Computed properties of Mg7SSe6 (Imm2)

This crystal was derived from Zn7SSe6 (Imm2; itself made from ZnSe by substitution) by replacing Zn by Mg.

We optimised the atoms and lattice with plane-wave PBEsol in VASP, keeping the symmetry. We then ran mBJ (VASP) on the result. For comparison we relaxed it with the machine-learned potential MACE-MPA-0.

Computing times, on virtual CPUs of a shared server
Method | k-points | One run
PBEsol (VASP) | 6×6×6 | 5.7 min on 1 CPU
mBJ (VASP) | 6×6×6 | 2.1 min on 6 CPUs
MACE-MPA-0 | n/a | under 1 s on 1 CPU
One run is the wall time to compute the 14-atom cell from scratch, at fixed geometry with those k-points, plus any analysis of its bands, orbitals and charges, which differs between methods.

The formation energy's elemental references include the S8 molecule.

Band gap (eV): PBEsol gives 2.52, mBJ gives 4.05
Formation energy (eV/atom): PBEsol gives −1.240, MACE-MPA-0 gives −1.281
Volume per atom (Å³): PBEsol gives 25.60, MACE-MPA-0 gives 26.57
Bulk modulus (GPa): MACE-MPA-0 gives 50
Harmonic-mean electron mass (m_e): PBEsol gives 0.195
Harmonic-mean hole mass (m_e): PBEsol gives 0.81
Highest TO phonon at Γ (cm⁻¹): MACE-MPA-0 gives 346

In PBEsol the gap is nearly direct; the valence edge is mainly Se p; the conduction edge is mainly Se s and Mg s.

At 0 K, local-orbital PBE+D3(BJ) in the program SIESTA finds no imaginary vibration at the zone centre.

The crystal is orthorhombic (Imm2). Its primitive cell in fractional coordinates:
a, b, c = 4.169, 5.887, 15.043 Å; α, β, γ = 78.72°, 97.96°, 90°
S 0.5 0.7505 0
Mg 0 0.9791 0
Mg 0.5679 0.4357 0.1358
Mg 0.1419 0.8618 0.2838
Mg 0.7133 0.2903 0.4267
Mg 0.2867 0.717 0.5733
Mg 0.8581 0.1456 0.7162
Mg 0.4321 0.5715 0.8642
Se 0.0692 0.1797 0.1385
Se 0.6408 0.6089 0.2815
Se 0.2142 0.0365 0.4284
Se 0.7858 0.4649 0.5716
Se 0.3592 0.8904 0.7185
Se 0.9308 0.3181 0.8615